Relaxed structures: In2Al5P5As2

In In2Al5P5As2, every As atom was replaced by N or Sb. Each began in the structure of In2Al5P5As2, and the atoms and the lattice relaxed within its symmetry.

In2Al5P5As2 (R3m), relaxed in PBEsol (VASP):
{"group": "R3m", "cell": {"a": 3.991, "c": 68.524}, "sites": [["Al", "3a", 0, 0, 0.0012], ["Al", "3a", 0, 0, 0.1425], ["Al", "3a", 0, 0, 0.4305], ["Al", "3a", 0, 0, 0.7158], ["Al", "3a", 0, 0, 0.8545], ["As", "3a", 0, 0, 0.3947], ["As", "3a", 0, 0, 0.68], ["In", "3a", 0, 0, 0.2863], ["In", "3a", 0, 0, 0.5689], ["P", "3a", 0, 0, 0.1078], ["P", "3a", 0, 0, 0.2494], ["P", "3a", 0, 0, 0.5317], ["P", "3a", 0, 0, 0.8198], ["P", "3a", 0, 0, 0.9668]]}

In2Al5P5N2 (R3m), unstable to distortion according to a learned potential, relaxed in PBEsol (VASP):
{"group": "R3m", "cell": {"a": 3.732, "c": 64.987}, "sites": [["Al", "3a", 0, 0, 0.1484], ["Al", "3a", 0, 0, 0.2846], ["Al", "3a", 0, 0, 0.5813], ["Al", "3a", 0, 0, 0.8647], ["Al", "3a", 0, 0, 0.9873], ["In", "3a", 0, 0, 0.4298], ["In", "3a", 0, 0, 0.7073], ["N", "3a", 0, 0, 0.3134], ["N", "3a", 0, 0, 0.6104], ["P", "3a", 0, 0, 0.0232], ["P", "3a", 0, 0, 0.1846], ["P", "3a", 0, 0, 0.4684], ["P", "3a", 0, 0, 0.7456], ["P", "3a", 0, 0, 0.9009]]}

In2Al5P5Sb2 (R3m), relaxed in PBEsol (VASP):
{"group": "R3m", "cell": {"a": 4.087, "c": 70.343}, "sites": [["Al", "3a", 0, 0, 0.0036], ["Al", "3a", 0, 0, 0.1445], ["Al", "3a", 0, 0, 0.2844], ["Al", "3a", 0, 0, 0.5651], ["Al", "3a", 0, 0, 0.8548], ["In", "3a", 0, 0, 0.4318], ["In", "3a", 0, 0, 0.7164], ["P", "3a", 0, 0, 0.0371], ["P", "3a", 0, 0, 0.1783], ["P", "3a", 0, 0, 0.4682], ["P", "3a", 0, 0, 0.7524], ["P", "3a", 0, 0, 0.8886], ["Sb", "3a", 0, 0, 0.322], ["Sb", "3a", 0, 0, 0.6028]]}

In2Al5P5Sb2 (R3m), held on the lattice of In2Al5P5As2, relaxed in r2SCAN (VASP):
{"group": "R3m", "cell": {"a": 3.995, "c": 68.648}, "sites": [["Al", "3a", 0, 0, 0.1451], ["Al", "3a", 0, 0, 0.4352], ["Al", "3a", 0, 0, 0.7157], ["Al", "3a", 0, 0, 0.8553], ["Al", "3a", 0, 0, 0.9965], ["In", "3a", 0, 0, 0.2836], ["In", "3a", 0, 0, 0.5679], ["P", "3a", 0, 0, 0.1113], ["P", "3a", 0, 0, 0.2475], ["P", "3a", 0, 0, 0.5315], ["P", "3a", 0, 0, 0.8215], ["P", "3a", 0, 0, 0.9631], ["Sb", "3a", 0, 0, 0.3975], ["Sb", "3a", 0, 0, 0.6783]]}

In2Al5P5Sb2 (R3m), held on the lattice of In2Al5P5As2, relaxed in PBEsol (VASP):
{"group": "R3m", "cell": {"a": 3.991, "c": 68.524}, "sites": [["Al", "3a", 0, 0, 0.0037], ["Al", "3a", 0, 0, 0.1446], ["Al", "3a", 0, 0, 0.2842], ["Al", "3a", 0, 0, 0.5644], ["Al", "3a", 0, 0, 0.8546], ["In", "3a", 0, 0, 0.4323], ["In", "3a", 0, 0, 0.7167], ["P", "3a", 0, 0, 0.0372], ["P", "3a", 0, 0, 0.1785], ["P", "3a", 0, 0, 0.4686], ["P", "3a", 0, 0, 0.7527], ["P", "3a", 0, 0, 0.8885], ["Sb", "3a", 0, 0, 0.3217], ["Sb", "3a", 0, 0, 0.6022]]}
